Computed properties of SnGePb14 (P-42m)

SnGePb14 was derived from SnGeSi14 (P-42m; itself made from GeSi7 by substitution) by replacing Si by Pb.

Structure relaxed by PBE in a DFT program. Also run on that structure: r2SCAN+rVV10+SOC. Relaxed separately: the machine-learned potential PET-OMat-S.

Computing times, on virtual CPUs of a shared Intel Xeon (Granite Rapids) server
Method | k-points | One run
PBE | 5×5×3 | 6 min on 1 CPU
r2SCAN+rVV10+SOC | 5×5×3 | 6.4 min on 8 CPUs
PET-OMat-S | n/a | under 1 s on 1 CPU
One run is the wall time to compute the 16-atom cell from scratch, at fixed geometry with those k-points, plus any analysis of its bands, orbitals and charges, which differs between methods.

A machine-learned potential finds that this structure, once disturbed, distorts and gains at least 219 meV per atom. The density of states is a broadened average over interpolated bands, and can be 20% or more from the value at the Fermi level itself.

The crystal is tetragonal (P-42m). Its primitive cell in extended XYZ format, in Å:
16
Lattice="6.9482 0 0 0 6.9482 0 0 0 13.9585" pbc="T T T"
Pb 5.307 1.641 1.627
Pb 3.474 3.474 0
Pb 0 3.474 3.431
Pb 3.474 0 3.431
Pb 1.72 1.72 5.23
Pb 5.228 5.228 5.23
Pb 1.641 5.307 1.627
Pb 5.228 1.72 8.729
Pb 3.474 3.474 6.979
Pb 0 3.474 10.528
Pb 3.474 0 10.528
Pb 1.641 1.641 12.332
Pb 5.307 5.307 12.332
Pb 1.72 5.228 8.729
Ge 0 0 0
Sn 0 0 6.979

Formation energy (eV/atom): PBE gives 0.244, PET-OMat-S gives 0.274
Volume per atom (Å³): PBE gives 42.12, PET-OMat-S gives 41.68
Density of states within 0.4 eV of E_F (states/eV per atom): PBE gives 0.34, r2SCAN+rVV10+SOC gives 0.19
Highest phonon at Γ (cm⁻¹): PBE gives 153, PET-OMat-S gives 153

It has no band gap in PBE, and the states at the Fermi level are mainly Pb p.

At 0 K, PBE finds a vibration that is very soft or unstable. In PBE it is unstable against its elements.